Relaxed structures: Ga2BiSe4

One point defect at a time was put into Ga2BiSe4: Ga vacancy (site 1 of 2); Bi vacancy; Ga interstitial. The perfect cell has 28 atoms. Its lattice was held, and the atoms relaxed.

A neutral Ga vacancy (site 1 of 2) in Ga2BiSe4 (P4/nnc), 28-atom cell, spin-polarized, relaxed in r2SCAN (VASP) (doubtful: the cell's symmetry or starting geometry may have kept it from a lower structure):
{"group": "P-4", "cell": {"a": 7.872, "c": 12.639}, "sites": [["Bi", "2g", 0, 0.5, 0.1719], ["Bi", "2g", 0, 0.5, 0.4288], ["Ga", "1a", 0, 0, 0], ["Ga", "1c", 0.5, 0.5, 0], ["Ga", "1d", 0.5, 0.5, 0.5], ["Ga", "2e", 0, 0, 0.2619], ["Ga", "2f", 0.5, 0.5, 0.2521], ["Se", "4h", 0.1624, 0.8336, 0.1278], ["Se", "4h", 0.1645, 0.1943, 0.3637], ["Se", "4h", 0.3301, 0.3337, 0.622], ["Se", "4h", 0.3316, 0.3386, 0.1256]]}

A neutral Ga vacancy (site 1 of 2) in Ga2BiSe4 (P4/nnc), 28-atom cell, spin-polarized, relaxed in PBEsol (GPAW):
{"group": "P-4", "cell": {"a": 7.71, "c": 12.535}, "sites": [["Bi", "2g", 0, 0.5, 0.1916], ["Bi", "2g", 0, 0.5, 0.4587], ["Ga", "1a", 0, 0, 0], ["Ga", "1c", 0.5, 0.5, 0], ["Ga", "1d", 0.5, 0.5, 0.5], ["Ga", "2e", 0, 0, 0.2669], ["Ga", "2f", 0.5, 0.5, 0.2521], ["Se", "4h", 0.1671, 0.8305, 0.1313], ["Se", "4h", 0.1739, 0.2031, 0.3682], ["Se", "4h", 0.3227, 0.3268, 0.6207], ["Se", "4h", 0.3256, 0.3335, 0.1262]]}

A neutral Bi vacancy in Ga2BiSe4 (P4/nnc), 28-atom cell, spin-polarized, relaxed in r2SCAN (VASP):
{"group": "P4", "cell": {"a": 7.872, "c": 12.639}, "sites": [["Bi", "1a", 0, 0, 0.9867], ["Bi", "1b", 0.5, 0.5, 0.3389], ["Bi", "1b", 0.5, 0.5, 0.5907], ["Ga", "2c", 0, 0.5, 0.0002], ["Ga", "2c", 0, 0.5, 0.2409], ["Ga", "2c", 0, 0.5, 0.497], ["Ga", "2c", 0, 0.5, 0.7551], ["Se", "4d", 0.1533, 0.6815, 0.8772], ["Se", "4d", 0.1592, 0.323, 0.1202], ["Se", "4d", 0.1661, 0.6635, 0.3712], ["Se", "4d", 0.1683, 0.3395, 0.6243]]}

A neutral Bi vacancy in Ga2BiSe4 (P4/nnc), 28-atom cell, spin-polarized, relaxed in PBEsol (GPAW):
{"group": "P4", "cell": {"a": 7.71, "c": 12.535}, "sites": [["Bi", "1a", 0, 0, 0.9932], ["Bi", "1b", 0.5, 0.5, 0.3337], ["Bi", "1b", 0.5, 0.5, 0.5869], ["Ga", "2c", 0, 0.5, 0.2413], ["Ga", "2c", 0, 0.5, 0.4973], ["Ga", "2c", 0, 0.5, 0.7555], ["Ga", "2c", 0, 0.5, 0.9996], ["Se", "4d", 0.1617, 0.6855, 0.8776], ["Se", "4d", 0.1673, 0.3185, 0.1202], ["Se", "4d", 0.1675, 0.6735, 0.371], ["Se", "4d", 0.1697, 0.3292, 0.6243]]}

A neutral Ga interstitial in Ga2BiSe4 (P4/nnc), 28-atom cell, relaxed in r2SCAN (VASP):
{"group": "P422", "cell": {"a": 7.872, "c": 12.639}, "sites": [["Bi", "2g", 0, 0, 0.121], ["Bi", "2h", 0.5, 0.5, 0.3734], ["Ga", "1c", 0.5, 0.5, 0], ["Ga", "2e", 0, 0.5, 0], ["Ga", "2f", 0, 0.5, 0.5], ["Ga", "4i", 0, 0.5, 0.2508], ["Se", "8p", 0.1621, 0.3304, 0.6243], ["Se", "8p", 0.1736, 0.3403, 0.124]]}

A neutral Ga interstitial in Ga2BiSe4 (P4/nnc), 28-atom cell, relaxed in PBEsol (GPAW):
{"group": "P422", "cell": {"a": 7.71, "c": 12.535}, "sites": [["Bi", "2g", 0, 0, 0.1223], ["Bi", "2h", 0.5, 0.5, 0.3729], ["Ga", "1c", 0.5, 0.5, 0], ["Ga", "2e", 0, 0.5, 0], ["Ga", "2f", 0, 0.5, 0.5], ["Ga", "4i", 0, 0.5, 0.2509], ["Se", "8p", 0.1632, 0.3197, 0.6241], ["Se", "8p", 0.1844, 0.3382, 0.124]]}
